Relaxed structures: Mo4STe7

In Mo4STe7, every Mo atom was replaced by Sn or W. Each began in the structure of Mo4STe7, and the atoms and the lattice relaxed within its symmetry.

Sn4STe7 (P3m1), held on the lattice of Mo4STe7, relaxed in rev-vdW-DF2 (VASP):
{"group": "P3m1", "cell": {"a": 3.487, "c": 27.673}, "sites": [["S", "1b", "1/3", "2/3", 0.3027], ["Sn", "1b", "1/3", "2/3", 0.1342], ["Sn", "1b", "1/3", "2/3", 0.6194], ["Sn", "1c", "2/3", "1/3", 0.3612], ["Sn", "1c", "2/3", "1/3", 0.877], ["Te", "1b", "1/3", "2/3", 0.4485], ["Te", "1b", "1/3", "2/3", 0.7942], ["Te", "1b", "1/3", "2/3", 0.9594], ["Te", "1c", "2/3", "1/3", 0.0506], ["Te", "1c", "2/3", "1/3", 0.2155], ["Te", "1c", "2/3", "1/3", 0.5353], ["Te", "1c", "2/3", "1/3", 0.702]]}
